Relaxed structures from a DFT study of La on Cu's site in Cu2O (Pn-3m)

They can include metastable forms and reference structures, such as a clean host or a free molecule. Learned potentials proposed many of the starting structures, and made any amorphous part.

A periodic cell (35 Cu, 1 La and 18 O atoms, charge +2), relaxed in r2SCAN:
54
Lattice="0 -4.2466 -8.4931 -8.4931 0 4.2466 -4.2466 8.4931 0" pbc="T T T"
La -4.678 3.951 -7.77
O -3.321 1.309 -7.523
Cu -4.005 -2.246 -6.543
Cu -2.216 0.166 -6.505
Cu -6.261 -0.105 -6.374
Cu -4.251 1.583 -5.846
Cu -6.922 4.276 -5.757
O -5.138 -1.25 -5.451
O -5.275 3.216 -5.528
O -1.232 -0.954 -5.382
O -9.528 3.258 -5.332
Cu -6.242 -2.103 -4.255
Cu -2.181 -2.116 -4.272
Cu -2.191 2.077 -4.288
Cu -10.531 2.156 -4.27
Cu -6.299 2.191 -4.341
Cu -4.273 4.219 -4.326
Cu -4.229 -0.186 -4.229
Cu -8.43 0.132 -4.231
Cu -8.594 4.269 -4.087
O -3.229 0.997 -3.208
O -7.344 1.195 -3.186
O -7.336 -2.96 -3.067
O -7.408 5.298 -3.107
Cu -2.183 -0.165 -2.25
Cu -4.36 6.256 -2.251
Cu -4.255 -2.079 -2.108
Cu -8.36 -1.781 -2.065
Cu -6.337 0.101 -2.09
Cu -4.227 2.066 -2.1
Cu -8.483 2.191 -2.126
Cu -6.346 4.173 -2.087
Cu -10.449 4.496 -2.02
O -5.475 7.205 -1.157
O -5.292 -0.985 -1.026
O -5.272 3.114 -1.019
O -9.6 3.183 -1.046
Cu -6.621 6.035 -0.252
Cu -8.603 0.034 -0.036
Cu -4.103 0.001 -0.003
Cu -6.376 2.064 0.023
Cu -2.116 2.33 -0.031
Cu -4.226 4.279 -0.036
Cu -10.635 6.42 -0.021
Cu -8.535 4.168 0.099
O -2.793 0.914 0.969
O -11.691 5.279 0.971
O -7.507 1.038 1.066
O -7.439 5.204 1.175
Cu -6.375 0.009 2.071
Cu -8.484 2.202 2.105
Cu -10.598 4.275 2.056
Cu -8.452 6.38 2.17
O -9.48 3.329 3.166

A periodic cell (35 Cu, 1 La and 18 O atoms, charge +2), relaxed in r2SCAN:
54
Lattice="0 -4.2466 -8.4931 -8.4931 0 4.2466 -4.2466 8.4931 0" pbc="T T T"
O -3.27 1.034 -7.48
Cu -4.253 -2.183 -6.367
Cu -2.17 0.012 -6.408
Cu -4.255 2.098 -6.348
Cu -6.348 4.243 -6.281
O -5.292 -1.026 -5.378
O -1.078 -0.979 -5.303
O -5.225 3.219 -5.261
O -9.553 3.171 -5.212
Cu -2.083 -2.123 -4.262
Cu -8.493 -0.105 -4.291
Cu -4.261 0.101 -4.339
Cu -6.342 2.129 -4.268
Cu -10.6 2.04 -4.224
Cu -8.432 4.236 -4.209
Cu -4.127 4.222 -4.166
Cu -6.092 -1.916 -3.978
O -7.453 1.039 -3.272
O -3.21 1.121 -3.214
O -7.349 5.297 -3.164
O -7.267 -3.02 -3.043
Cu -2.364 -0.253 -2.333
Cu -6.409 0.008 -2.15
Cu -8.483 2.097 -2.184
Cu -4.289 6.129 -2.174
Cu -4.285 2.084 -2.068
Cu -6.361 4.162 -2.096
Cu -8.465 6.338 -2.114
Cu -8.366 -2.007 -1.977
Cu -10.526 4.333 -2.023
O -5.415 7.278 -1.277
O -5.339 -1.074 -1.098
O -9.487 3.166 -1.084
O -5.42 3.032 -0.978
Cu -8.462 4.387 -0.144
Cu -6.412 6.288 -0.121
Cu -4.257 -0.036 -0.027
Cu -10.573 2.154 0.008
Cu -2.419 2.29 0.035
Cu -4.308 4.138 0
Cu -8.507 0.032 0.067
Cu -6.437 1.976 0.148
Cu -10.541 6.337 0.064
O -3.189 0.968 1.096
O -7.459 5.372 1.059
O -11.485 5.19 1.174
O -7.504 0.976 1.327
Cu -8.473 2.714 1.486
Cu -6.012 -0.096 1.846
Cu -6.416 4.262 2.095
Cu -10.512 4.033 2.241
Cu -8.479 6.391 2.193
O -9.439 2.848 3.235
La -8.427 0.588 3.601

A periodic cell (35 Cu, 1 La and 18 O atoms, charge +2), relaxed in r2SCAN:
54
Lattice="0 -4.2466 -8.4931 -8.4931 0 4.2466 -4.2466 8.4931 0" pbc="T T T"
O -3.249 0.99 -7.439
Cu -4.285 -2.164 -6.368
Cu -2.148 -0.028 -6.368
Cu -4.236 2.088 -6.337
Cu -6.361 4.238 -6.282
O -5.3 -0.985 -5.388
O -1.047 -1.015 -5.273
O -5.213 3.227 -5.273
O -9.661 3.231 -5.19
Cu -8.476 -0.12 -4.279
Cu -4.226 0.092 -4.339
Cu -6.33 2.146 -4.269
Cu -2.073 -2.138 -4.231
Cu -10.622 2.011 -4.218
Cu -8.464 4.237 -4.198
Cu -4.111 4.211 -4.162
Cu -6.065 -1.886 -3.974
O -7.447 1.053 -3.278
O -3.16 1.089 -3.21
O -7.354 5.277 -3.158
O -7.235 -3.015 -3.052
Cu -2.346 -0.272 -2.276
Cu -6.403 0.015 -2.16
Cu -8.467 2.106 -2.175
Cu -4.252 2.058 -2.089
Cu -6.352 4.151 -2.096
Cu -4.284 6.097 -2.146
Cu -8.459 6.331 -2.109
Cu -8.344 -2.027 -1.977
Cu -10.521 4.333 -2.01
O -5.388 7.258 -1.231
O -5.343 -1.08 -1.11
O -9.463 3.179 -1.068
O -5.381 3.026 -1
Cu -4.25 -0.037 -0.051
Cu -8.476 4.431 -0.119
Cu -6.425 6.327 -0.061
Cu -10.535 2.145 0.018
Cu -2.368 2.204 0.042
Cu -4.281 4.12 0.007
Cu -8.482 0.045 0.053
Cu -6.434 2.007 0.128
Cu -10.54 6.335 0.07
O -3.225 0.966 1.115
O -7.507 5.43 1.105
O -11.471 5.177 1.188
O -7.495 1.009 1.306
Cu -8.456 2.738 1.507
Cu -5.971 -0.097 1.737
Cu -6.428 4.319 2.103
Cu -8.557 6.435 2.237
Cu -10.5 4.013 2.265
O -9.42 2.823 3.26
La -8.321 0.541 3.58

A periodic cell (79 Cu, 1 La and 40 O atoms, charge +2), relaxed in r2SCAN:
120
Lattice="4.2466 8.4931 8.4931 8.4931 -4.2466 8.4931 4.2466 8.4931 -8.4931" pbc="T T T"
Cu 6.28 6.279 -4.239
Cu 6.325 10.594 -4.2
O 5.249 9.488 -3.176
O 5.282 5.191 -3.123
Cu 8.497 6.296 -2.187
Cu 6.427 4.196 -2.081
Cu 4.265 6.332 -2.092
Cu 6.346 8.441 -2.125
Cu 8.44 10.625 -2.088
Cu 6.329 12.659 -2.133
O 3.248 3.22 -1.126
O 7.485 7.395 -1.116
O 7.426 11.695 -0.987
Cu 8.55 8.459 -0.058
Cu 2.2 2.217 -0.005
Cu 8.692 4.187 0
Cu 4.298 4.256 -0.025
Cu 6.432 6.35 -0.031
Cu 10.628 6.535 -0.037
Cu 4.3 8.488 0.041
Cu 8.437 12.877 0.018
Cu 6.421 2.153 0.062
Cu 6.391 10.595 0.073
La 12.317 3.817 0.759
O 10.004 5.097 0.967
O 5.36 5.312 1.042
O 9.569 9.579 0.993
O 9.334 14.199 0.982
O 5.357 1.112 1.141
O 1.169 1.191 1.104
O 5.348 9.521 1.148
Cu 8.785 6.229 1.913
Cu 10.438 12.966 1.945
Cu 6.367 4.233 2.129
Cu 4.262 6.356 2.092
Cu 6.477 8.38 2.063
Cu 10.606 8.492 2.068
Cu 8.463 10.52 2.121
Cu 2.317 0.234 2.209
Cu 8.486 2.123 2.217
Cu 4.261 2.158 2.191
Cu 12.939 6.592 2.186
Cu 6.377 12.646 2.249
Cu 10.039 4.241 2.767
Cu 8.423 14.208 2.751
O 11.704 3.189 3.004
O 7.636 7.26 2.971
O 11.425 11.78 3.008
O 3.089 -1.113 3.207
O 3.146 3.188 3.242
O 11.602 7.394 3.172
O 7.373 3.175 3.25
O 7.407 11.499 3.276
Cu 6.486 6.335 4.084
Cu 8.552 8.385 4.126
Cu 10.531 10.614 4.144
Cu 12.573 12.729 4.105
Cu 10.657 2.148 4.17
Cu 12.694 4.177 4.234
Cu 4.256 4.269 4.239
Cu 12.652 8.457 4.249
Cu 4.178 -0.068 4.268
Cu 8.496 0.018 4.305
Cu 6.285 2.109 4.277
Cu 10.569 6.314 4.258
Cu 6.284 10.492 4.323
Cu 8.345 4.225 4.421
Cu 8.466 12.512 4.409
O 5.378 5.375 5.204
O 9.538 9.491 5.239
O 13.716 13.703 5.184
O 5.2 1.047 5.311
O 9.586 1.137 5.295
O 13.768 9.488 5.277
O 9.533 5.271 5.38
O 5.185 9.476 5.394
Cu 4.171 6.328 6.208
Cu 14.744 12.554 6.186
Cu 6.356 0.063 6.344
Cu 6.382 4.322 6.332
Cu 10.618 8.482 6.344
Cu 8.517 10.576 6.33
Cu 12.713 10.561 6.348
Cu 8.465 -2.053 6.375
Cu 10.635 0.05 6.355
Cu 8.518 2.187 6.376
Cu 10.644 4.242 6.424
Cu 12.722 6.333 6.397
Cu 8.53 6.43 6.384
Cu 6.373 8.502 6.39
O 15.728 11.464 7.298
O 7.486 -0.906 7.419
O 7.43 3.262 7.412
O 7.509 7.525 7.442
O 11.694 7.457 7.439
O 11.732 3.187 7.456
O 11.763 11.667 7.485
Cu 14.579 10.266 8.192
Cu 8.54 0.13 8.518
Cu 6.362 2.192 8.452
Cu 10.638 2.175 8.542
Cu 8.461 4.321 8.512
Cu 6.493 6.379 8.465
Cu 10.635 6.402 8.512
Cu 8.566 8.578 8.518
Cu 12.71 8.443 8.62
O 9.563 1.163 9.643
O 9.555 5.354 9.57
O 13.799 9.492 9.699
Cu 8.374 2.225 10.576
Cu 10.6 4.245 10.606
Cu 8.447 6.38 10.621
Cu 10.609 0.057 10.684
Cu 12.75 6.334 10.686
Cu 10.645 8.495 10.675
O 11.647 3.137 11.638
O 11.693 7.42 11.743
Cu 10.579 2.062 12.694
Cu 12.663 4.196 12.749
Cu 10.572 6.332 12.717

A periodic cell (35 Cu, 1 La and 18 O atoms, charge +2), relaxed in r2SCAN:
54
Lattice="0 -4.2466 -8.4931 -8.4931 0 4.2466 -4.2466 8.4931 0" pbc="T T T"
O -3.301 1.176 -7.419
Cu -4.098 -2.226 -6.457
Cu -2.219 0.03 -6.443
Cu -4.287 2.149 -6.224
Cu -6.641 4.203 -6.012
O -5.255 -1.174 -5.453
O -1.156 -1.036 -5.372
O -9.575 3.167 -5.289
O -5.275 3.265 -5.16
Cu -4.318 -0.012 -4.355
Cu -2.178 -2.143 -4.311
Cu -6.177 -2.1 -4.156
Cu -8.526 -0.136 -4.247
Cu -6.374 2.108 -4.232
Cu -2.123 2.09 -4.233
Cu -10.641 2.154 -4.205
Cu -8.522 4.236 -4.221
Cu -4.119 4.263 -4.119
O -7.476 1.008 -3.254
O -3.302 1.069 -3.246
O -7.461 5.325 -3.184
O -7.257 -3.043 -2.993
Cu -2.293 -0.244 -2.44
Cu -8.499 2.076 -2.159
Cu -4.185 6.264 -2.167
Cu -4.267 -2.092 -2.112
Cu -6.383 0.032 -2.123
Cu -4.286 2.149 -2.116
Cu -6.401 4.272 -2.121
Cu -10.489 4.295 -2.005
Cu -8.183 -1.929 -1.814
O -5.407 7.32 -1.293
O -5.348 3.216 -1.053
O -5.3 -0.999 -1.031
O -9.49 3.119 -1.016
Cu -6.452 6.252 -0.195
Cu -8.562 0.013 -0.057
Cu -4.164 0.034 -0.006
Cu -6.361 2.078 -0.022
Cu -2.784 2.739 -0.018
Cu -8.472 4.234 0.041
Cu -4.422 4.422 -0.003
La -0.615 0.603 0.052
Cu -10.513 6.369 0.077
O -7.414 0.984 1.015
O -2.908 1.006 0.978
O -7.413 5.338 1.08
O -11.446 5.225 1.19
Cu -8.405 2.338 1.826
Cu -6.336 -0.042 2.077
Cu -6.369 4.183 2.071
Cu -10.458 4.029 2.199
Cu -8.458 6.405 2.151
O -9.501 2.835 3.298

A periodic cell (79 Cu, 1 La and 40 O atoms, charge +2), relaxed in r2SCAN:
120
Lattice="4.2466 8.4931 8.4931 8.4931 -4.2466 8.4931 4.2466 8.4931 -8.4931" pbc="T T T"
Cu 6.448 10.668 -4.253
Cu 6.417 6.373 -4.212
Cu 4.276 8.519 -4.219
O 5.332 5.307 -3.181
O 5.344 9.625 -3.214
Cu 2.112 4.192 -2.153
Cu 6.36 8.526 -2.155
Cu 6.364 12.693 -2.188
Cu 6.393 4.249 -2.111
Cu 4.255 6.353 -2.116
Cu 8.468 6.395 -2.099
Cu 8.566 10.568 -2.098
O 3.205 3.149 -1.104
O 7.375 7.462 -1.056
O 7.447 11.661 -1.115
Cu 4.276 4.212 -0.047
Cu 8.592 4.255 -0.024
La 12.091 4.857 0.009
Cu 6.356 6.344 -0.008
Cu 9.986 7.028 -0.005
Cu 4.242 8.464 0.001
Cu 8.298 8.677 -0.008
Cu 6.372 10.611 -0.04
Cu 10.603 10.657 0.006
Cu 8.473 12.76 -0.049
Cu 2.298 2.141 0.134
O 9.84 5.254 0.939
O 5.336 5.244 1.046
O 5.334 9.529 1.035
O 9.46 9.66 1.044
O 9.517 13.84 1.023
O 5.366 1.058 1.059
O 1.198 1.145 1.231
Cu 8.65 6.259 2.005
Cu 4.323 2.143 2.115
Cu 8.506 2.14 2.138
Cu 6.384 4.194 2.127
Cu 2.135 4.264 2.088
Cu 4.231 6.31 2.06
Cu 6.397 8.424 2.064
Cu 10.528 8.539 2.053
Cu 10.586 12.775 2.088
Cu 2.265 0.048 2.233
Cu 8.421 10.682 2.155
Cu 8.483 14.834 2.163
Cu 13.026 6.552 2.388
Cu 10.327 4.209 2.457
O 7.527 7.323 3.029
O 3.242 3.224 3.145
O 11.581 7.455 3.115
O 11.64 11.682 3.135
O 7.425 3.151 3.231
O 11.716 3.207 3.207
O 7.37 11.719 3.24
O 3.285 -1.061 3.272
Cu 6.469 6.312 4.145
Cu 4.242 8.402 4.148
Cu 8.5 -0.029 4.238
Cu 4.328 4.238 4.22
Cu 10.58 6.364 4.217
Cu 8.499 8.42 4.156
Cu 12.632 8.516 4.205
Cu 6.354 10.55 4.229
Cu 10.591 10.599 4.193
Cu 12.681 12.772 4.194
Cu 6.429 2.052 4.328
Cu 10.671 2.111 4.265
Cu 8.502 4.231 4.267
Cu 8.486 12.761 4.263
Cu 4.362 -0.026 4.351
O 5.3 9.433 5.246
O 9.528 9.51 5.231
O 9.57 1.042 5.283
O 5.43 5.28 5.256
O 9.573 5.293 5.326
O 13.764 9.506 5.263
O 13.739 13.823 5.284
O 5.459 0.962 5.457
Cu 8.572 -1.91 6.025
Cu 14.691 12.437 6.041
Cu 4.265 6.286 6.247
Cu 6.425 8.444 6.302
Cu 10.613 8.49 6.316
Cu 8.505 10.581 6.318
Cu 12.712 10.578 6.34
Cu 6.513 -0.2 6.449
Cu 8.528 2.082 6.378
Cu 6.444 4.214 6.353
Cu 10.628 4.224 6.39
Cu 8.512 6.371 6.38
Cu 12.759 6.401 6.361
O 15.833 11.544 7.218
O 7.476 3.147 7.436
O 11.671 3.142 7.447
O 7.451 7.444 7.442
O 11.677 7.453 7.402
O 11.728 11.697 7.437
O 7.503 -1.405 7.518
Cu 14.811 10.449 8.297
Cu 8.472 -0.133 8.482
Cu 10.575 2.071 8.469
Cu 8.517 4.235 8.49
Cu 6.398 6.364 8.487
Cu 10.632 6.38 8.468
Cu 8.532 8.494 8.503
Cu 12.725 8.502 8.487
Cu 10.663 10.627 8.492
O 9.488 1.009 9.512
O 9.559 5.332 9.53
O 13.79 9.569 9.545
Cu 8.443 2.113 10.56
Cu 10.607 4.23 10.557
Cu 12.752 6.329 10.588
Cu 8.528 6.377 10.634
Cu 10.639 8.467 10.623
Cu 14.832 8.508 10.623
O 11.635 3.116 11.597
O 11.701 7.387 11.668
Cu 10.565 2.057 12.656
Cu 10.625 6.345 12.737

A periodic cell (79 Cu, 1 La and 40 O atoms, charge +2), relaxed in r2SCAN:
120
Lattice="4.2466 8.4931 8.4931 8.4931 -4.2466 8.4931 4.2466 8.4931 -8.4931" pbc="T T T"
Cu 4.339 8.547 -4.259
Cu 6.425 6.399 -4.214
Cu 6.404 10.665 -4.194
O 5.278 5.317 -3.267
O 5.353 9.584 -3.127
Cu 6.312 4.231 -2.198
Cu 4.23 6.409 -2.207
Cu 6.368 12.676 -2.204
Cu 8.537 6.353 -2.105
Cu 6.393 8.474 -2.09
Cu 8.616 10.51 -2.072
O 3.134 3.228 -1.208
O 7.415 11.575 -1.159
O 7.424 7.363 -1.042
Cu 4.225 4.293 -0.148
Cu 6.34 10.567 -0.053
Cu 8.379 4.154 -0.032
Cu 6.32 6.328 0.003
Cu 10.432 6.35 0.046
Cu 8.529 8.401 0.002
Cu 10.65 10.53 0.04
Cu 8.442 12.598 -0.028
Cu 2.397 2.444 0.319
O 5.217 1.063 1.02
O 5.238 5.268 1.046
O 5.248 9.547 1.028
O 9.407 5.208 1.073
O 9.562 9.479 1.083
O 9.495 13.617 1.089
O 1.264 1.235 1.219
Cu 6.309 4.236 2.141
Cu 10.576 4.249 2.106
Cu 8.418 6.319 2.145
Cu 4.244 6.407 2.1
Cu 6.322 8.503 2.086
Cu 8.465 10.547 2.117
Cu 10.65 12.653 2.141
Cu 8.528 14.798 2.106
Cu 4.267 2.175 2.154
Cu 8.441 2.163 2.158
Cu 10.594 8.408 2.166
Cu 2.256 0.143 2.319
Cu 12.833 6.396 2.304
O 11.82 3.302 3.06
O 3.198 3.249 3.215
O 7.407 3.243 3.244
O 7.419 7.481 3.151
O 7.384 11.597 3.187
O 11.807 11.674 3.175
O 3.3 -0.982 3.332
O 11.603 7.349 3.284
Cu 8.543 0.221 4.078
Cu 10.732 2.267 4.128
Cu 8.611 8.538 4.091
Cu 12.715 8.467 4.247
Cu 10.71 10.628 4.211
Cu 8.471 12.723 4.172
Cu 12.816 12.807 4.215
Cu 4.305 4.277 4.256
Cu 8.398 4.361 4.344
Cu 6.395 6.42 4.266
Cu 4.297 8.572 4.275
Cu 6.331 10.589 4.339
Cu 4.423 0.01 4.412
Cu 6.456 2.11 4.367
Cu 10.477 6.402 4.4
O 9.608 1.26 5.178
O 13.829 9.549 5.242
O 9.608 9.583 5.244
O 5.371 5.317 5.339
O 13.886 13.861 5.286
O 5.575 0.946 5.517
O 9.327 5.474 5.507
O 5.274 9.562 5.514
Cu 8.547 -1.454 5.762
Cu 6.933 8.505 5.762
Cu 10.587 0.099 6.236
Cu 8.543 2.223 6.334
Cu 4.04 6.137 6.316
Cu 8.471 10.628 6.262
Cu 12.714 10.575 6.297
Cu 14.65 12.51 6.284
Cu 6.371 4.209 6.429
Cu 10.497 4.362 6.413
Cu 12.718 6.365 6.402
Cu 10.607 8.514 6.363
Cu 6.523 -0.267 6.585
Cu 8.204 6.507 6.587
O 11.631 3.224 7.328
O 11.6 11.617 7.336
O 11.616 7.422 7.438
O 15.797 11.544 7.382
O 7.626 -1.508 7.541
O 7.437 3.136 7.488
O 6.981 7.621 7.544
La 4.636 8.931 7.757
Cu 10.597 2.128 8.391
Cu 12.682 4.249 8.44
Cu 10.54 10.585 8.429
Cu 8.546 -0.181 8.479
Cu 8.441 4.263 8.545
Cu 6.326 6.197 8.545
Cu 10.538 6.388 8.509
Cu 8.288 8.534 8.512
Cu 12.678 8.472 8.513
Cu 14.751 10.531 8.491
O 9.559 1.028 9.45
O 9.505 5.331 9.602
O 13.717 9.52 9.616
Cu 10.637 0.069 10.618
Cu 8.562 2.105 10.561
Cu 10.641 4.296 10.625
Cu 12.719 6.409 10.573
Cu 14.829 8.435 10.614
Cu 10.568 8.553 10.59
Cu 8.514 6.42 10.704
O 11.712 7.545 11.624
O 11.74 3.261 11.686
Cu 10.655 2.149 12.696
Cu 10.708 6.463 12.739

A periodic cell (80 Cu and 40 O atoms), relaxed in r2SCAN:
120
Lattice="4.2466 8.4931 8.4931 8.4931 -4.2466 8.4931 4.2466 8.4931 -8.4931" pbc="T T T"
Cu 6.393 6.381 -4.237
Cu 4.284 8.511 -4.247
Cu 6.394 10.632 -4.231
O 5.326 5.3 -3.201
O 5.339 9.564 -3.17
Cu 4.254 6.366 -2.153
Cu 6.369 4.218 -2.142
Cu 8.517 6.357 -2.117
Cu 6.394 8.489 -2.112
Cu 8.521 10.614 -2.112
Cu 6.394 12.735 -2.142
O 3.171 3.174 -1.091
O 7.442 7.407 -1.057
O 7.436 11.668 -1.068
Cu 2.119 2.107 -0.024
Cu 4.213 4.24 -0.014
Cu 8.475 4.215 -0.009
Cu 10.607 6.322 0.025
Cu 6.358 6.354 -0.011
Cu 4.247 8.494 -0.03
Cu 8.504 8.461 0.012
Cu 6.369 10.609 -0.013
Cu 8.492 12.723 0.002
Cu 8.485 16.962 0.015
O 5.282 5.299 1.044
O 5.293 9.559 1.044
O 1.068 1.047 1.054
O 5.295 1.071 1.07
O 9.517 5.277 1.074
O 9.568 9.522 1.071
O 9.547 13.776 1.078
Cu 2.136 0.014 2.14
Cu 8.483 2.141 2.133
Cu 4.248 2.151 2.127
Cu 10.612 4.24 2.125
Cu 2.144 4.264 2.116
Cu 6.354 4.254 2.114
Cu 12.749 6.346 2.128
Cu 4.245 6.38 2.109
Cu 8.472 6.37 2.121
Cu 6.363 8.513 2.111
Cu 10.636 8.469 2.135
Cu 8.501 10.611 2.1
Cu 10.63 12.722 2.127
Cu 8.498 14.862 2.128
O 7.447 11.695 3.149
O 3.204 -1.024 3.219
O 3.197 3.212 3.197
O 7.431 3.219 3.188
O 11.706 3.21 3.186
O 7.419 7.448 3.174
O 11.709 7.42 3.197
O 11.713 11.674 3.182
Cu 8.5 0.025 4.246
Cu 10.628 2.16 4.245
Cu 6.37 6.388 4.249
Cu 4.264 8.528 4.223
Cu 8.48 8.505 4.238
Cu 12.776 8.498 4.237
Cu 6.388 10.632 4.212
Cu 10.646 10.608 4.237
Cu 8.506 12.744 4.224
Cu 12.771 12.743 4.24
Cu 4.286 0.021 4.275
Cu 6.396 2.147 4.269
Cu 4.27 4.262 4.259
Cu 8.487 4.284 4.252
Cu 10.622 6.388 4.26
O 5.362 1.067 5.337
O 9.562 1.093 5.297
O 5.331 5.32 5.325
O 9.545 5.342 5.32
O 5.332 9.578 5.287
O 9.562 9.556 5.287
O 13.84 9.565 5.29
O 13.831 13.804 5.305
Cu 10.616 0.007 6.344
Cu 8.491 10.611 6.346
Cu 12.752 10.604 6.348
Cu 8.507 -2.139 6.373
Cu 6.402 -0.015 6.401
Cu 8.497 2.132 6.378
Cu 6.389 4.258 6.392
Cu 10.605 4.251 6.354
Cu 4.248 6.361 6.386
Cu 8.476 6.389 6.388
Cu 12.748 6.371 6.372
Cu 6.368 8.51 6.369
Cu 10.605 8.485 6.356
Cu 14.869 12.73 6.377
O 11.682 3.185 7.397
O 11.662 7.422 7.419
O 11.674 11.646 7.411
O 15.914 11.658 7.445
O 7.438 -1.117 7.466
O 7.434 3.178 7.454
O 7.397 7.443 7.458
Cu 8.507 -0.042 8.506
Cu 6.387 2.087 8.501
Cu 10.626 2.118 8.459
Cu 8.488 4.248 8.516
Cu 6.344 6.359 8.507
Cu 10.594 6.373 8.486
Cu 8.465 8.502 8.516
Cu 12.71 8.489 8.49
Cu 10.603 10.599 8.476
Cu 14.839 10.609 8.504
O 9.57 1.056 9.529
O 9.537 5.33 9.568
O 13.764 9.554 9.556
Cu 8.52 2.123 10.599
Cu 10.615 4.271 10.615
Cu 8.502 6.407 10.642
Cu 12.745 6.386 10.608
Cu 10.615 8.517 10.628
Cu 14.851 8.504 10.601
O 11.696 3.215 11.661
O 11.692 7.455 11.675
Cu 10.644 2.145 12.724
Cu 10.645 6.38 12.74

A periodic cell (35 Cu, 1 La and 18 O atoms, charge +2), relaxed in HSE06:
54
Lattice="0 -4.2466 -8.4931 -8.4931 0 4.2466 -4.2466 8.4931 0" pbc="T T T"
La -4.721 3.952 -7.741
O -3.281 1.261 -7.53
Cu -4.029 -2.214 -6.547
Cu -2.185 0.136 -6.5
Cu -6.291 -0.11 -6.378
Cu -4.242 1.616 -5.901
Cu -6.918 4.28 -5.778
O -5.281 3.215 -5.494
O -5.152 -1.218 -5.442
O -1.204 -0.96 -5.361
O -9.51 3.263 -5.322
Cu -6.27 -2.098 -4.271
Cu -2.163 -2.107 -4.261
Cu -2.164 2.09 -4.266
Cu -10.564 2.181 -4.294
Cu -6.302 2.176 -4.321
Cu -4.26 4.241 -4.329
Cu -4.227 -0.163 -4.243
Cu -8.427 0.109 -4.249
Cu -8.58 4.275 -4.092
O -3.236 1.015 -3.223
O -7.352 1.163 -3.192
O -7.34 -2.984 -3.07
O -7.41 5.307 -3.121
Cu -2.186 -0.113 -2.222
Cu -4.327 6.291 -2.224
Cu -4.255 -2.088 -2.104
Cu -8.389 -1.834 -2.061
Cu -6.331 0.084 -2.101
Cu -4.243 2.089 -2.123
Cu -8.474 2.155 -2.118
Cu -6.345 4.18 -2.105
Cu -10.483 4.439 -2.028
O -9.585 3.168 -1.055
O -5.475 7.23 -1.149
O -5.287 -0.993 -1.032
O -5.282 3.125 -1.026
Cu -6.593 6.062 -0.212
Cu -2.072 2.274 -0.059
Cu -8.583 0.033 -0.018
Cu -4.108 -0.001 -0.011
Cu -6.375 2.072 0.026
Cu -4.238 4.279 -0.038
Cu -10.612 6.422 -0.006
Cu -8.53 4.169 0.073
O -2.826 0.937 0.969
O -11.689 5.301 0.978
O -7.489 1.038 1.078
O -7.455 5.202 1.16
Cu -6.379 0.017 2.108
Cu -8.495 2.162 2.124
Cu -10.609 4.295 2.067
Cu -8.477 6.368 2.152
O -9.49 3.319 3.151

A periodic cell (35 Cu, 1 La and 18 O atoms, charge +1, net moment 1 μB), relaxed in HSE06:
54
Lattice="0 -4.2466 -8.4931 -8.4931 0 4.2466 -4.2466 8.4931 0" pbc="T T T"
La -4.839 4.275 -7.864
O -3.111 0.716 -7.426
Cu -4.043 -2.206 -6.497
Cu -1.987 -0.173 -6.292
Cu -4.119 1.795 -6.345
Cu -7.02 4.197 -5.828
O -5.16 3.202 -5.73
O -5.186 -1.102 -5.519
O -9.782 3.143 -5.179
O -0.983 -1.129 -5.105
Cu -6.247 2.228 -4.474
Cu -4.239 4.205 -4.458
Cu -4.218 -0.042 -4.356
Cu -6.223 -2.012 -4.308
Cu -8.332 0.138 -4.264
Cu -2.183 -2.212 -4.2
Cu -10.711 1.957 -4.174
Cu -8.679 4.225 -4.122
O -3.179 1.029 -3.271
O -7.218 1.191 -3.245
O -7.242 -2.942 -3.102
O -7.592 5.349 -3.101
Cu -2.19 -0.129 -2.249
Cu -8.38 2.136 -2.168
Cu -4.234 2.115 -2.239
Cu -6.458 4.235 -2.178
Cu -4.33 6.252 -2.191
Cu -6.273 0.114 -2.093
Cu -10.48 4.373 -2.086
Cu -4.321 -2.033 -2.019
Cu -8.172 -1.847 -1.93
O -5.344 3.145 -1.211
O -5.454 7.25 -1.155
O -9.519 3.137 -1.119
O -5.322 -0.944 -0.921
Cu -2.159 2.395 -0.175
Cu -6.566 6.124 -0.173
Cu -10.581 2.074 -0.068
Cu -4.255 4.091 -0.08
Cu -4.11 0.066 0.037
Cu -6.336 2.132 -0.036
Cu -8.545 4.222 0.019
Cu -8.442 0.032 0.124
Cu -10.633 6.412 0.068
O -2.806 1.054 0.93
O -11.755 5.247 0.959
O -7.38 1.151 1.119
O -7.557 5.307 1.143
Cu -10.611 4.309 2.029
Cu -8.43 2.28 2.102
Cu -6.353 4.239 2.052
Cu -6.435 0.022 2.196
Cu -8.592 6.425 2.227
O -9.448 3.405 3.125

A periodic cell (35 Cu, 1 La and 18 O atoms, charge +2), relaxed in DD-RSH-CAM:
54
Lattice="0 -4.2466 -8.4931 -8.4931 0 4.2466 -4.2466 8.4931 0" pbc="T T T"
La -4.744 3.938 -7.722
O -3.279 1.268 -7.538
Cu -4.031 -2.202 -6.553
Cu -2.175 0.142 -6.51
Cu -6.299 -0.115 -6.375
Cu -4.232 1.606 -5.885
Cu -6.936 4.283 -5.762
O -5.278 3.223 -5.48
O -5.156 -1.212 -5.433
O -1.199 -0.951 -5.36
O -9.503 3.267 -5.322
Cu -6.286 -2.107 -4.274
Cu -2.16 -2.092 -4.258
Cu -8.424 0.1 -4.26
Cu -2.154 2.09 -4.26
Cu -10.577 2.195 -4.307
Cu -6.301 2.175 -4.312
Cu -4.25 4.249 -4.32
Cu -4.225 -0.164 -4.243
Cu -8.586 4.28 -4.092
O -3.24 1.018 -3.233
O -7.355 1.152 -3.197
O -7.355 -3.005 -3.069
O -7.41 5.308 -3.133
Cu -2.185 -0.098 -2.217
Cu -4.321 6.304 -2.216
Cu -4.254 -2.094 -2.107
Cu -8.399 -1.843 -2.062
Cu -6.327 0.081 -2.108
Cu -8.47 2.146 -2.119
Cu -4.246 2.091 -2.13
Cu -6.347 4.177 -2.115
Cu -10.495 4.419 -2.024
O -9.578 3.16 -1.055
O -5.479 7.238 -1.143
O -5.283 -0.997 -1.039
O -5.279 3.131 -1.03
Cu -6.594 6.057 -0.209
Cu -2.06 2.255 -0.071
Cu -8.578 0.041 -0.015
Cu -4.103 -0.003 -0.02
Cu -6.368 2.076 0.025
Cu -4.243 4.293 -0.046
Cu -10.607 6.427 -0.004
Cu -8.528 4.161 0.075
O -2.819 0.935 0.965
O -11.686 5.314 0.985
O -7.48 1.042 1.08
O -7.457 5.196 1.16
Cu -6.374 0.024 2.113
Cu -8.492 2.155 2.127
Cu -10.606 4.299 2.067
Cu -8.484 6.359 2.15
O -9.492 3.311 3.147
